Relaxed structures: BaSrPd2P2

Films of BaSrPd2P2 with (11-20) faces were cut to different thicknesses. Each has the bulk's composition, and bare surfaces. The in-plane lattice was held at the bulk's, and all atoms relaxed.

BaSrPd2P2 (P-3m1), relaxed in PBEsol:
{"group": "P-3m1", "cell": {"a": 4.127, "c": 9.133}, "sites": [["Ba", "1a", 0, 0, 0], ["P", "2d", "1/3", "2/3", 0.7406], ["Pd", "2d", "1/3", "2/3", 0.2604], ["Sr", "1b", 0, 0, 0.5]]}

BaSrPd2P2 (P-3m1), relaxed in r2SCAN+SOC:
{"group": "P-3m1", "cell": {"a": 4.173, "c": 9.23}, "sites": [["Ba", "1a", 0, 0, 0], ["P", "2d", "1/3", "2/3", 0.7396], ["Pd", "2d", "1/3", "2/3", 0.2605], ["Sr", "1b", 0, 0, 0.5]]}

The (11-20) surface of BaSrPd2P2 (P-3m1), 4.1 Å film, relaxed in r2SCAN:
12
Lattice="9.2313 0 0 0 7.2276 0 0 0 15.0637" pbc="T T F"
Ba 0 3.614 5.851
Pd 7.816 0.184 6.546
Pd 1.415 7.043 6.546
Sr 4.616 3.614 6.926
P 2.304 1.748 7.287
P 6.927 5.48 7.287
P 6.927 1.866 7.776
P 2.304 5.362 7.776
Sr 4.616 0 8.138
Pd 1.415 3.429 8.517
Pd 7.816 3.798 8.517
Ba 0 0 9.212

The (11-20) surface of BaSrPd2P2 (P-3m1), 4.1 Å film, relaxed in PBEsol:
12
Lattice="9.1327 0 0 0 7.148 0 0 0 15.0637" pbc="T T F"
Ba 0 3.574 5.872
Pd 7.747 0.21 6.547
Pd 1.385 6.938 6.547
Sr 4.566 3.574 6.91
P 2.28 1.718 7.261
P 6.853 5.43 7.261
P 6.853 1.856 7.803
P 2.28 5.292 7.803
Sr 4.566 0 8.153
Pd 1.385 3.364 8.516
Pd 7.747 3.784 8.516
Ba 0 0 9.191

The (11-20) surface of BaSrPd2P2 (P-3m1), 4.1 Å film, relaxed in r2SCAN+SOC:
12
Lattice="9.2305 0 0 0 7.2273 0 0 0 15.0637" pbc="T T F"
Ba 0 3.614 5.852
Pd 7.814 0.184 6.544
Pd 1.417 7.043 6.544
Sr 4.615 3.614 6.928
P 2.303 1.748 7.288
P 6.927 5.479 7.288
P 6.927 1.865 7.776
P 2.303 5.362 7.776
Sr 4.615 0 8.136
Pd 1.417 3.43 8.519
Pd 7.814 3.798 8.519
Ba 0 0 9.211

The (11-20) surface of BaSrPd2P2 (P-3m1), 6.2 Å film, relaxed in r2SCAN:
18
Lattice="9.2313 0 0 0 7.2276 0 0 0 17.1274" pbc="T T F"
Ba 0 3.614 6.323
Sr 4.616 3.614 6.542
P 2.44 1.262 6.559
P 6.792 5.966 6.559
Pd 6.849 1.082 6.731
Pd 2.382 6.145 6.731
Ba 0 0 8.564
Sr 4.616 0 8.564
Pd 2.376 2.405 8.564
P 6.949 2.492 8.564
P 2.283 4.736 8.564
Pd 6.856 4.823 8.564
Pd 6.849 1.082 10.397
Pd 2.382 6.145 10.397
P 2.44 1.262 10.569
Sr 4.616 3.614 10.586
P 6.792 5.966 10.569
Ba 0 3.614 10.804

The (11-20) surface of BaSrPd2P2 (P-3m1), 6.2 Å film, relaxed in PBEsol:
18
Lattice="9.1327 0 0 0 7.148 0 0 0 17.1274" pbc="T T F"
Ba 0 3.574 6.35
Sr 4.566 3.574 6.549
P 2.416 1.235 6.563
P 6.717 5.913 6.563
Pd 6.778 1.083 6.743
Pd 2.354 6.065 6.743
Ba 0 0 8.564
Sr 4.566 0 8.564
Pd 2.358 2.367 8.564
P 6.92 2.478 8.564
P 2.213 4.67 8.564
Pd 6.775 4.781 8.564
Pd 6.778 1.083 10.384
Pd 2.354 6.065 10.384
P 2.416 1.235 10.565
Sr 4.566 3.574 10.578
P 6.717 5.913 10.565
Ba 0 3.574 10.777

The (11-20) surface of BaSrPd2P2 (P-3m1), 6.2 Å film, relaxed in r2SCAN+SOC:
18
Lattice="9.2305 0 0 0 7.2273 0 0 0 17.1274" pbc="T T F"
Ba 0 3.614 6.322
Sr 4.615 3.614 6.54
P 2.44 1.264 6.556
P 6.791 5.963 6.556
Pd 6.853 1.08 6.731
Pd 2.378 6.148 6.731
Ba 0 0 8.564
Sr 4.615 0 8.564
Pd 2.372 2.406 8.564
P 6.94 2.49 8.564
P 2.291 4.738 8.564
Pd 6.858 4.821 8.564
Pd 6.853 1.08 10.396
Pd 2.378 6.148 10.396
P 2.44 1.264 10.571
Sr 4.615 3.614 10.587
P 6.791 5.963 10.571
Ba 0 3.614 10.806

The (11-20) surface of BaSrPd2P2 (P-3m1), 8.3 Å film, relaxed in r2SCAN:
24
Lattice="9.2313 0 0 0 7.2276 0 0 0 19.191" pbc="T T F"
Ba 0 3.614 6.302
P 2.41 1.239 6.494
P 6.821 5.989 6.494
Sr 4.616 3.614 6.56
Pd 6.865 1.098 6.697
Pd 2.366 6.13 6.697
Ba 0 0 8.487
Sr 4.616 0 8.514
Pd 2.369 2.431 8.493
Pd 6.863 4.796 8.493
P 6.824 2.402 8.622
P 2.408 4.825 8.622
P 2.408 1.211 10.569
P 6.824 6.016 10.569
Pd 6.863 1.182 10.698
Ba 0 3.614 10.704
Sr 4.616 3.614 10.677
Pd 2.369 6.045 10.698
Pd 2.366 2.516 12.494
Pd 6.865 4.712 12.494
Sr 4.616 0 12.631
P 6.821 2.375 12.697
P 2.41 4.853 12.697
Ba 0 0 12.889

The (11-20) surface of BaSrPd2P2 (P-3m1), 8.3 Å film, relaxed in PBEsol:
24
Lattice="9.1327 0 0 0 7.148 0 0 0 19.191" pbc="T T F"
Ba 0 3.574 6.356
P 2.376 1.215 6.519
P 6.757 5.933 6.519
Sr 4.566 3.574 6.571
Pd 6.786 1.098 6.719
Pd 2.347 6.05 6.719
Ba 0 0 8.496
Sr 4.566 0 8.531
Pd 2.349 2.396 8.51
Pd 6.784 4.752 8.51
P 6.767 2.387 8.628
P 2.366 4.761 8.628
P 2.366 1.187 10.563
P 6.767 5.961 10.563
Pd 6.784 1.178 10.681
Ba 0 3.574 10.695
Sr 4.566 3.574 10.66
Pd 2.349 5.97 10.681
Pd 2.347 2.476 12.472
Pd 6.786 4.672 12.472
Sr 4.566 0 12.62
P 6.757 2.359 12.672
P 2.376 4.789 12.672
Ba 0 0 12.835

The (11-20) surface of BaSrPd2P2 (P-3m1), 8.3 Å film, relaxed in r2SCAN+SOC:
24
Lattice="9.2305 0 0 0 7.2273 0 0 0 19.191" pbc="T T F"
Ba 0 3.614 6.301
P 2.409 1.238 6.493
P 6.821 5.989 6.493
Sr 4.615 3.614 6.556
Pd 6.865 1.097 6.699
Pd 2.366 6.13 6.699
Ba 0 0 8.488
Sr 4.615 0 8.515
Pd 2.369 2.43 8.493
Pd 6.862 4.798 8.493
P 6.824 2.405 8.621
P 2.407 4.823 8.621
P 2.407 1.209 10.57
P 6.824 6.018 10.57
Pd 6.862 1.184 10.698
Ba 0 3.614 10.703
Sr 4.615 3.614 10.676
Pd 2.369 6.043 10.698
Pd 2.366 2.516 12.492
Pd 6.865 4.711 12.492
Sr 4.615 0 12.635
P 6.821 2.375 12.698
P 2.409 4.852 12.698
Ba 0 0 12.89
